Al5Sb3PAs (P1)

This crystal was modelled from Al5P4As (I-4; itself made from AlP by substitution) by replacing 75% of the P by Sb in an ordered pattern.

How was it computed?
The geometry is from PBE (VASP, 370 eV cutoff). Single-point runs followed with the hybrid HSE06@PBE (GPAW). Values from the machine-learned potential MACE-MPA-0 follow a separate relaxation.

Computing times, on virtual CPUs of a shared server
Method | k-points | One run
PBE (VASP) | 5×5×5 | not given
r2SCAN (VASP) | 5×5×5 | not given
HSE06@PBE (GPAW) | 3×3×3 | 3 min on 4 CPUs
MACE-MPA-0 | n/a | under 1 s on 1 CPU
One run is the wall time to compute the 10-atom cell from scratch, at fixed geometry with those k-points, plus any analysis of its bands, orbitals and charges, which differs between methods.

The HSE06@PBE k-mesh misses a band edge, which was reached by a step of 0.31 eV along the PBE bands. The formation energy's elemental references include orthorhombic P.

Where are the atoms?
The crystal is triclinic (P1). Its primitive cell in extended XYZ format, in Å:
10
Lattice="-4.7267 4.7379 2.9899 4.7269 -4.7382 2.9907 4.7071 4.7186 -2.9904" pbc="T T T"
Al 3.684 2.987 1.538
Al 1.793 -0.898 1.601
Al 0.131 4.653 1.646
Al 2.833 5.488 -1.548
Al 0.964 1.935 4.25
Sb 2.799 0.992 -0.007
Sb 0.926 6.599 -0.004
Sb 3.83 -1.937 2.989
P 1.921 3.767 2.99
As 4.646 4.734 0.003

What does the calculation predict?
Property | Method and value
Band gap (eV) | PBE gives 1.23, HSE06@PBE gives 1.80
Formation energy (eV/atom) | PBE gives −0.297, MACE-MPA-0 gives −0.291
Volume per atom (Å³) | PBE gives 26.68, MACE-MPA-0 gives 26.25
Bulk modulus (GPa) | MACE-MPA-0 gives 61

In PBE the gap is indirect; the valence edge is mainly Sb p; the conduction edge is mainly Al p and Sb s.

What is known of its stability?
At 0 K, MACE-MPA-0 finds no imaginary vibration in a supercell of 80 atoms. Its PBE energy of mixing from Al5P4As and Al5Sb4As in the I-4 structure is +19 meV/atom.